Er2Fe2AlSi4 (Cmce)

The starting structure is that of Gd2Al3Ge4 (Cmce), with Gd replaced by Er, the Al on one of its sites replaced by Fe, and Ge replaced by Si.

VASP relaxed the atoms and the lattice in PBE, with PBE PAW potentials (Al, Si, Fe_pv, Er_3), a 520 eV cutoff, Gaussian smearing of 0.1 eV and 5×5×4 k-points along the computed cell's own vectors. The spins are collinear and spin–orbit coupling is left out, so no moment has an orbital part. An atom's moment is the part within a sphere round it, so the atoms' moments needn't add up to the cell's. In a test, such moments on V to Ni lay typically 0.2 to 0.4 μB from measured ordered moments. In a test, a search of spin orders like the one below ended with antiparallel spins for three in four known antiferromagnets, and with parallel ones for seven in eight ferromagnets.

Computing times, on virtual CPUs of a shared Intel Xeon server
Method | k-points | Work | Runs | Total CPU time
PBE (VASP) | 5×5×4 | 1 cell of 18 atoms, relaxed | 8 | 4.9 h
A total includes any relaxation, mostly from another method's geometry, and further runs for band edges, spin states, other properties or references, whose cells and meshes can differ.

A machine-learned potential finds that the relaxed structure, once disturbed, distorts and gains about 12 meV per atom or more. The 4f electrons of Er are frozen in the core, as in Er³⁺, so no computed moment includes theirs. By Hund's rules the free ion has 9 μB, from spin and orbit together, and a crystal's field can lower that. The PBE formation energy is against the pure elements, each relaxed by the same method, and has no fitted corrections. In a test on known compounds, such values lay typically 0.05 eV per atom from measured enthalpies, and over 0.18 in one case of ten. It doesn't show whether the crystal is stable against other compounds.

The crystal is orthorhombic (Cmce). Its 18-atom cell in fractional coordinates:
a, b, c = 7.822, 7.822, 7.272 Å; α, β, γ = 90°, 90°, 140.45°
Al 0 0 0
Al 0.5 0.5 0.5
Si 0.1808 0.3192 0.25
Si 0.3192 0.1808 0.75
Si 0.8192 0.6808 0.75
Si 0.6808 0.8192 0.25
Si 0.1962 0.8038 0.0262
Si 0.8038 0.1962 0.9738
Si 0.3038 0.6962 0.5262
Si 0.6962 0.3038 0.4738
Fe 0.0249 0.4751 0.25
Fe 0.4751 0.0249 0.75
Fe 0.9751 0.5249 0.75
Fe 0.5249 0.9751 0.25
Er 0.1082 0.8918 0.4034
Er 0.8918 0.1082 0.5966
Er 0.3918 0.6082 0.9034
Er 0.6082 0.3918 0.0966

Spin moments in μB, without the 4f electrons of Er, in the same order of atoms:
PBE: 0.00 0.00 0.00 0.00 0.00 0.00 0.00 0.00 0.00 0.00 1.18 −1.18 −1.18 1.18 −0.01 0.01 0.01 −0.01

Property | Method and value
Net spin moment of the 18-atom cell, without the 4f electrons of Er | PBE gives 0.00 μB
Formation energy | PBE gives −0.508 eV/atom
Volume | PBE gives 15.74 Å³ per atom

In PBE the state given has antiparallel spins that cancel, and no gap or one of under 0.1 eV. Its spins started with sizes of 3 μB on Fe. The crystal was first relaxed from a start with parallel spins, and two other patterns of signs were then tried at that geometry. The lower lay 9 meV per atom of Fe below the first state, so it was relaxed in its turn and is the one given. The first had parallel spins, with a net moment of 4.36 μB for this cell. So small a difference leaves the true order open. The relaxation kept the symmetry of the atoms and their starting spins. Any distortions of under 0.02 Å were then averaged out.